Relaxed structures: InGaO2

Films of InGaO2 with (10-10) faces were cut to different thicknesses. Each has the bulk's composition, and bare surfaces. Indices refer to the conventional cell of the ordered crystal (R-3m). The in-plane lattice was held at the bulk's, and all atoms relaxed.

InGaO2 (R-3m), relaxed in r2SCAN+D4:
{"group": "R-3m", "cell": {"a": 2.979, "c": 19.548}, "sites": [["Ga", "3b", 0, 0, 0.5], ["In", "3a", 0, 0, 0], ["O", "6c", 0, 0, 0.115]]}

InGaO2 (R-3m), relaxed in HISS:
{"group": "R-3m", "cell": {"a": 2.967, "c": 19.438}, "sites": [["Ga", "3b", 0, 0, 0.5], ["In", "3a", 0, 0, 0], ["O", "6c", 0, 0, 0.115]]}

InGaO2 (R-3m), relaxed in HSE06:
{"group": "R-3m", "cell": {"a": 2.988, "c": 19.55}, "sites": [["Ga", "3b", 0, 0, 0.5], ["In", "3a", 0, 0, 0], ["O", "6c", 0, 0, 0.1151]]}

The (10-10) surface of InGaO2 (R-3m), 3.5 Å film, relaxed in r2SCAN:
16
Lattice="2.9883 0 0 0 19.592 0 0 0 15.5903" pbc="T T F"
In 1.494 11.648 5.572
O 1.494 16.084 5.914
O 1.494 13.628 6.25
Ga 0 14.879 6.326
O 1.494 2.844 6.782
O 1.494 10.495 7.399
Ga 0 2.082 7.644
In 1.494 17.188 7.695
Ga 1.494 4.448 7.946
In 0 8.935 7.895
O 0 15.627 8.191
O 0 3.687 8.808
Ga 1.494 11.243 9.264
O 0 12.495 9.34
O 0 10.038 9.676
In 0 14.475 10.018

The (10-10) surface of InGaO2 (R-3m), 3.5 Å film, relaxed in PBEsol:
16
Lattice="2.991 0 0 0 19.582 0 0 0 15.5903" pbc="T T F"
In 1.496 11.652 5.593
O 1.496 16.105 5.897
O 1.496 13.645 6.252
Ga 0 14.898 6.324
O 1.496 2.85 6.767
O 1.496 10.452 7.397
Ga 0 2.081 7.637
In 1.496 17.214 7.682
In 0 8.895 7.909
Ga 1.496 4.447 7.953
O 0 15.657 8.193
O 0 3.677 8.824
Ga 1.496 11.211 9.266
O 0 12.464 9.338
O 0 10.005 9.693
In 0 14.457 9.997

The (10-10) surface of InGaO2 (R-3m), 3.5 Å film, relaxed in r2SCAN+D4:
16
Lattice="2.979 0 0 0 19.5478 0 0 0 15.5903" pbc="T T F"
In 1.489 11.618 5.571
O 1.489 16.045 5.919
O 1.489 13.589 6.27
Ga 0 14.841 6.34
O 1.489 2.824 6.786
O 1.489 10.462 7.391
Ga 0 2.071 7.662
In 1.489 17.161 7.692
Ga 1.489 4.444 7.928
In 0 8.903 7.899
O 0 15.602 8.199
O 0 3.692 8.805
Ga 1.489 11.223 9.251
O 0 12.474 9.32
O 0 10.018 9.671
In 0 14.445 10.02

The (10-10) surface of InGaO2 (R-3m), 3.5 Å film, relaxed in HISS:
16
Lattice="2.9666 0 0 0 19.4385 0 0 0 15.5903" pbc="T T F"
In 1.483 11.545 5.554
O 1.483 15.977 5.919
O 1.483 13.53 6.215
Ga 0 14.758 6.3
O 1.483 2.821 6.807
O 1.483 10.383 7.417
Ga 0 2.058 7.636
In 1.483 17.02 7.686
In 0 8.898 7.905
Ga 1.483 4.422 7.954
O 0 15.535 8.173
O 0 3.658 8.783
Ga 1.483 11.16 9.29
O 0 12.388 9.375
O 0 9.941 9.671
In 0 14.373 10.036

The (10-10) surface of InGaO2 (R-3m), 4.3 Å film, relaxed in r2SCAN:
20
Lattice="2.9883 0 0 0 19.592 0 0 0 16.4538" pbc="T T F"
In 1.494 11.764 6.043
O 1.494 16.237 6.348
O 1.494 9.14 6.455
In 0 7.591 6.591
O 1.494 13.77 6.734
Ga 0 15.025 6.757
O 0 11.162 7.752
O 0 3.637 7.888
Ga 1.494 16.973 8.101
In 1.494 0 8.227
Ga 1.494 9.796 8.227
Ga 1.494 2.619 8.353
O 0 15.955 8.566
O 0 8.43 8.702
Ga 0 4.567 9.696
O 1.494 5.822 9.719
In 0 12.001 9.863
O 1.494 10.452 9.999
O 1.494 3.355 10.106
In 1.494 7.828 10.41

The (10-10) surface of InGaO2 (R-3m), 4.3 Å film, relaxed in PBEsol:
20
Lattice="2.991 0 0 0 19.582 0 0 0 16.4538" pbc="T T F"
In 1.496 11.758 6.047
O 1.496 16.259 6.32
O 1.496 9.176 6.428
In 0 7.617 6.559
O 1.496 13.785 6.683
Ga 0 15.038 6.725
O 0 11.17 7.78
O 0 3.635 7.897
Ga 1.496 16.974 8.09
In 1.496 0 8.227
Ga 1.496 9.791 8.227
Ga 1.496 2.608 8.364
O 0 15.947 8.557
O 0 8.412 8.674
Ga 0 4.544 9.728
O 1.496 5.797 9.771
In 0 11.965 9.895
O 1.496 10.406 10.026
O 1.496 3.323 10.134
In 1.496 7.824 10.407

The (10-10) surface of InGaO2 (R-3m), 4.3 Å film, relaxed in r2SCAN+D4:
20
Lattice="2.979 0 0 0 19.5478 0 0 0 16.4538" pbc="T T F"
In 1.489 11.729 6.035
O 1.489 16.193 6.376
O 1.489 9.098 6.463
In 0 7.548 6.617
O 1.489 13.723 6.761
Ga 0 14.979 6.785
O 0 11.134 7.739
O 0 3.641 7.857
Ga 1.489 16.928 8.13
In 1.489 0 8.227
Ga 1.489 9.774 8.227
Ga 1.489 2.62 8.324
O 0 15.906 8.596
O 0 8.414 8.715
Ga 0 4.568 9.669
O 1.489 5.825 9.693
In 0 12 9.837
O 1.489 10.45 9.991
O 1.489 3.355 10.078
In 1.489 7.819 10.418

The (10-10) surface of InGaO2 (R-3m), 5.2 Å film, relaxed in r2SCAN:
24
Lattice="2.9883 0 0 0 19.592 0 0 0 17.3172" pbc="T T F"
O 0 3.554 5.781
O 1.494 11.191 6.634
Ga 1.494 3.498 6.731
In 1.494 19.019 6.736
O 0 8.513 6.809
O 1.494 14.583 7.113
In 0 6.485 7.232
Ga 1.494 9.581 7.419
Ga 0 15.62 7.609
O 1.494 17.022 7.745
In 1.494 12.591 8.015
O 1.494 3.108 8.465
O 0 9.953 8.852
In 0 0.47 9.302
O 0 15.632 9.572
Ga 1.494 17.033 9.708
Ga 0 3.48 9.898
In 1.494 6.576 10.086
O 0 18.07 10.204
O 1.494 4.549 10.508
Ga 0 9.564 10.587
In 0 13.635 10.581
O 0 1.87 10.683
O 1.494 9.508 11.536

The (10-10) surface of InGaO2 (R-3m), 5.2 Å film, relaxed in PBEsol:
24
Lattice="2.991 0 0 0 19.582 0 0 0 17.3172" pbc="T T F"
O 0 3.74 5.785
O 1.496 11.176 6.626
In 1.496 19.02 6.747
Ga 1.496 3.647 6.754
O 0 8.497 6.802
O 1.496 14.562 7.103
In 0 6.475 7.267
Ga 1.496 9.565 7.429
Ga 0 15.6 7.613
O 1.496 17.01 7.736
In 1.496 12.571 8.019
O 1.496 3.103 8.458
O 0 9.951 8.859
In 0 0.484 9.298
O 0 15.627 9.581
Ga 1.496 17.036 9.704
Ga 0 3.489 9.888
In 1.496 6.58 10.05
O 0 18.074 10.215
O 1.496 4.558 10.515
Ga 0 9.407 10.563
In 0 13.617 10.57
O 0 1.878 10.691
O 1.496 9.315 11.532

The (10-10) surface of InGaO2 (R-3m), 5.2 Å film, relaxed in r2SCAN+D4:
24
Lattice="2.979 0 0 0 19.5478 0 0 0 17.3172" pbc="T T F"
O 0 3.552 5.788
O 1.489 11.164 6.626
Ga 1.489 3.494 6.742
In 1.489 18.986 6.744
O 0 8.483 6.806
O 1.489 14.55 7.109
In 0 6.46 7.235
Ga 1.489 9.556 7.412
Ga 0 15.588 7.606
O 1.489 16.988 7.747
In 1.489 12.561 8.009
O 1.489 3.102 8.474
O 0 9.93 8.843
In 0 0.471 9.308
O 0 15.592 9.57
Ga 1.489 16.992 9.711
Ga 0 3.476 9.906
In 1.489 6.572 10.082
O 0 18.03 10.208
O 1.489 4.549 10.512
Ga 0 9.538 10.575
In 0 13.594 10.573
O 0 1.868 10.692
O 1.489 9.48 11.53
